Relaxed structures: CaY2ZrO6

In CaY2ZrO6, one Y atom in 8 (site 2 of 2) was replaced by Cd or La. All runs used one cell of 40 atoms, in which the atoms and the lattice relaxed.

CaY2ZrO6 (R3), relaxed in r2SCAN (our DFT code):
{"group": "R3", "cell": {"a": 5.708, "c": 14.947}, "sites": [["Ca", "3a", 0, 0, 0.0003], ["O", "9b", 0.01, 0.3696, 0.781], ["O", "9b", 0.0585, 0.6748, 0.2744], ["Y", "3a", 0, 0, 0.2191], ["Y", "3a", 0, 0, 0.7211], ["Zr", "3a", 0, 0, 0.5089]]}

CaY2ZrO6 (R3), relaxed in LDA (our DFT code):
{"group": "R3", "cell": {"a": 5.633, "c": 14.649}, "sites": [["Ca", "3a", 0, 0, 0.9996], ["O", "9b", 0.0067, 0.7247, 0.392], ["O", "9b", 0.039, 0.3462, 0.5529], ["Y", "3a", 0, 0, 0.2782], ["Y", "3a", 0, 0, 0.7802], ["Zr", "3a", 0, 0, 0.4917]]}

CaY2ZrO6 (R3), relaxed in r2SCAN+rVV10 (our DFT code):
{"group": "R3", "cell": {"a": 5.697, "c": 14.871}, "sites": [["Ca", "3a", 0, 0, 0.9997], ["O", "9b", 0.0074, 0.7247, 0.3922], ["O", "9b", 0.0372, 0.344, 0.5526], ["Y", "3a", 0, 0, 0.2785], ["Y", "3a", 0, 0, 0.7805], ["Zr", "3a", 0, 0, 0.4913]]}

Cd substituting for Y (site 2 of 2) in CaY2ZrO6 (R3), 1 in 8, spin-polarized, relaxed in r2SCAN (our DFT code):
{"group": "R3", "cell": {"a": 11.405, "c": 14.969}, "sites": [["Ca", "3a", 0, 0, 0.0004], ["Ca", "9b", 0.0046, 0.5023, 0.9984], ["Cd", "3a", 0, 0, 0.2783], ["O", "9b", 0.0046, 0.8184, 0.218], ["O", "9b", 0.0066, 0.3221, 0.2181], ["O", "9b", 0.0141, 0.8521, 0.8859], ["O", "9b", 0.0274, 0.1916, 0.7254], ["O", "9b", 0.029, 0.6931, 0.7257], ["O", "9b", 0.1429, 0.0051, 0.3947], ["O", "9b", 0.1618, 0.4701, 0.7249], ["O", "9b", 0.172, 0.1538, 0.5523], ["Y", "3a", 0, 0, 0.7805], ["Y", "9b", 0.0002, 0.5004, 0.2792], ["Y", "9b", 0.0028, 0.5032, 0.7815], ["Zr", "3a", 0, 0, 0.4917], ["Zr", "9b", 0.0002, 0.4986, 0.4912]]}

Cd substituting for Y (site 2 of 2) in CaY2ZrO6 (R3), 1 in 8, spin-polarized, relaxed in PBEsol (VASP):
{"group": "R3", "cell": {"a": 11.357, "c": 14.871}, "sites": [["Ca", "3a", 0, 0, 0.0008], ["Ca", "9b", 0.005, 0.5024, 0.999], ["Cd", "3a", 0, 0, 0.2778], ["O", "9b", 0.0052, 0.8182, 0.218], ["O", "9b", 0.007, 0.3224, 0.2182], ["O", "9b", 0.0132, 0.8522, 0.8857], ["O", "9b", 0.0279, 0.1915, 0.725], ["O", "9b", 0.0295, 0.693, 0.7253], ["O", "9b", 0.1435, 0.0057, 0.3952], ["O", "9b", 0.1613, 0.4696, 0.7247], ["O", "9b", 0.1729, 0.1542, 0.5526], ["Y", "3a", 0, 0, 0.7803], ["Y", "9b", 0.0005, 0.5007, 0.2789], ["Y", "9b", 0.0026, 0.503, 0.7816], ["Zr", "3a", 0, 0, 0.4916], ["Zr", "9b", 0.0004, 0.4988, 0.4912]]}

Cd substituting for Y (site 2 of 2) in CaY2ZrO6 (R3), 1 in 8, spin-polarized, relaxed in LDA (our DFT code):
{"group": "R3", "cell": {"a": 11.252, "c": 14.669}, "sites": [["Ca", "3a", 0, 0, 0.0006], ["Ca", "9b", 0.005, 0.5023, 0.9984], ["Cd", "3a", 0, 0, 0.2786], ["O", "9b", 0.0058, 0.82, 0.2184], ["O", "9b", 0.0081, 0.3224, 0.2186], ["O", "9b", 0.0141, 0.8533, 0.8866], ["O", "9b", 0.027, 0.192, 0.7252], ["O", "9b", 0.0284, 0.6938, 0.7257], ["O", "9b", 0.1431, 0.0055, 0.3941], ["O", "9b", 0.1624, 0.4701, 0.7245], ["O", "9b", 0.1738, 0.1538, 0.5528], ["Y", "3a", 0, 0, 0.78], ["Y", "9b", 0.0005, 0.5008, 0.2784], ["Y", "9b", 0.0027, 0.503, 0.7808], ["Zr", "3a", 0, 0, 0.4917], ["Zr", "9b", 0, 0.4984, 0.4918]]}

Cd substituting for Y (site 2 of 2) in CaY2ZrO6 (R3), 1 in 8, spin-polarized, relaxed in r2SCAN+rVV10 (our DFT code):
{"group": "R3", "cell": {"a": 11.384, "c": 14.882}, "sites": [["Ca", "3a", 0, 0, 0.0006], ["Ca", "9b", 0.0045, 0.5022, 0.9984], ["Cd", "3a", 0, 0, 0.2779], ["O", "9b", 0.0049, 0.8187, 0.2183], ["O", "9b", 0.0071, 0.3222, 0.2184], ["O", "9b", 0.0144, 0.8526, 0.8864], ["O", "9b", 0.0271, 0.1917, 0.7254], ["O", "9b", 0.0287, 0.6934, 0.7257], ["O", "9b", 0.1428, 0.0051, 0.3943], ["O", "9b", 0.1621, 0.4703, 0.7248], ["O", "9b", 0.1724, 0.1537, 0.5525], ["Y", "3a", 0, 0, 0.7801], ["Y", "9b", 0.0002, 0.5005, 0.2787], ["Y", "9b", 0.0029, 0.5033, 0.781], ["Zr", "3a", 0, 0, 0.4918], ["Zr", "9b", 0.0001, 0.4984, 0.4915]]}

La substituting for Y (site 2 of 2) in CaY2ZrO6 (R3), 1 in 8, relaxed in r2SCAN (our DFT code):
{"group": "R3", "cell": {"a": 11.458, "c": 14.996}, "sites": [["Ca", "3a", 0, 0, 0.9974], ["Ca", "9b", 0.1675, 0.8315, 0.3336], ["La", "3a", 0, 0, 0.2704], ["O", "9b", 0.0028, 0.3172, 0.2203], ["O", "9b", 0.0055, 0.8064, 0.2196], ["O", "9b", 0.01, 0.8516, 0.8837], ["O", "9b", 0.0301, 0.692, 0.7241], ["O", "9b", 0.0304, 0.1921, 0.7247], ["O", "9b", 0.1419, 0.0009, 0.3953], ["O", "9b", 0.1651, 0.4734, 0.7282], ["O", "9b", 0.1703, 0.153, 0.5532], ["Y", "3a", 0, 0, 0.7793], ["Y", "9b", 0.1662, 0.8328, 0.6119], ["Y", "9b", 0.1667, 0.8324, 0.1147], ["Zr", "3a", 0, 0, 0.4914], ["Zr", "9b", 0.0032, 0.5024, 0.4901]]}

La substituting for Y (site 2 of 2) in CaY2ZrO6 (R3), 1 in 8, relaxed in PBEsol (VASP):
{"group": "R3", "cell": {"a": 11.404, "c": 14.891}, "sites": [["Ca", "3a", 0, 0, 0.9979], ["Ca", "9b", 0.1675, 0.8314, 0.3342], ["La", "3a", 0, 0, 0.2709], ["O", "9b", 0.0036, 0.3178, 0.2202], ["O", "9b", 0.006, 0.8072, 0.2198], ["O", "9b", 0.0096, 0.8518, 0.8837], ["O", "9b", 0.0308, 0.6918, 0.7239], ["O", "9b", 0.0309, 0.1919, 0.7244], ["O", "9b", 0.1419, 0.0016, 0.395], ["O", "9b", 0.1643, 0.4727, 0.7278], ["O", "9b", 0.171, 0.1536, 0.5532], ["Y", "3a", 0, 0, 0.7794], ["Y", "9b", 0.1663, 0.8328, 0.6117], ["Y", "9b", 0.1667, 0.8324, 0.1147], ["Zr", "3a", 0, 0, 0.4918], ["Zr", "9b", 0.0031, 0.5022, 0.4903]]}

La substituting for Y (site 2 of 2) in CaY2ZrO6 (R3), 1 in 8, relaxed in LDA (our DFT code):
{"group": "R3", "cell": {"a": 11.308, "c": 14.688}, "sites": [["Ca", "3a", 0, 0, 0.9973], ["Ca", "9b", 0.1675, 0.8314, 0.3336], ["La", "3a", 0, 0, 0.2694], ["O", "9b", 0.0044, 0.3175, 0.2208], ["O", "9b", 0.0066, 0.806, 0.2206], ["O", "9b", 0.0098, 0.8529, 0.8842], ["O", "9b", 0.0301, 0.1925, 0.7244], ["O", "9b", 0.0301, 0.6924, 0.7239], ["O", "9b", 0.1414, 0.0004, 0.3947], ["O", "9b", 0.1658, 0.4737, 0.728], ["O", "9b", 0.1716, 0.1531, 0.5537], ["Y", "3a", 0, 0, 0.7784], ["Y", "9b", 0.1663, 0.8329, 0.6111], ["Y", "9b", 0.1667, 0.8323, 0.114], ["Zr", "3a", 0, 0, 0.4919], ["Zr", "9b", 0.0032, 0.5023, 0.4908]]}

La substituting for Y (site 2 of 2) in CaY2ZrO6 (R3), 1 in 8, relaxed in r2SCAN+rVV10 (our DFT code):
{"group": "R3", "cell": {"a": 11.438, "c": 14.902}, "sites": [["Ca", "3a", 0, 0, 0.9973], ["Ca", "9b", 0.1675, 0.8316, 0.3337], ["La", "3a", 0, 0, 0.2691], ["O", "9b", 0.0032, 0.3172, 0.2207], ["O", "9b", 0.0057, 0.8059, 0.2202], ["O", "9b", 0.0099, 0.852, 0.8839], ["O", "9b", 0.03, 0.6922, 0.7241], ["O", "9b", 0.0301, 0.1924, 0.7246], ["O", "9b", 0.1418, 0.0008, 0.395], ["O", "9b", 0.1657, 0.4739, 0.7285], ["O", "9b", 0.1705, 0.1528, 0.5534], ["Y", "3a", 0, 0, 0.7785], ["Y", "9b", 0, 0.5006, 0.278], ["Y", "9b", 0.1667, 0.8323, 0.1142], ["Zr", "3a", 0, 0, 0.4913], ["Zr", "9b", 0.0033, 0.5024, 0.4905]]}
